Relaxed structures: Al4Ta3C6

In Al4Ta3C6, every Ta atom was replaced by Cr or Nb. Each began in the structure of Al4Ta3C6, and the atoms and the lattice relaxed within its symmetry.

Al4Ta3C6 (R-3m), relaxed in PBE (VASP):
{"group": "R-3m", "cell": {"a": 3.26, "c": 48.017}, "sites": [["Al", "6c", 0, 0, 0.1471], ["Al", "6c", 0, 0, 0.2336], ["C", "6c", 0, 0, 0.0803], ["C", "6c", 0, 0, 0.1934], ["C", "6c", 0, 0, 0.3068], ["Ta", "3a", 0, 0, 0], ["Ta", "6c", 0, 0, 0.3849]]}

Al4Cr3C6 (R-3m), held on the lattice of Al4Ta3C6, spin-polarized, relaxed in PBE (VASP):
{"group": "R-3m", "cell": {"a": 3.26, "c": 48.018}, "sites": [["Al", "6c", 0, 0, 0.1439], ["Al", "6c", 0, 0, 0.2397], ["C", "6c", 0, 0, 0.0739], ["C", "6c", 0, 0, 0.1972], ["C", "6c", 0, 0, 0.3093], ["Cr", "3a", 0, 0, 0], ["Cr", "6c", 0, 0, 0.3802]]}
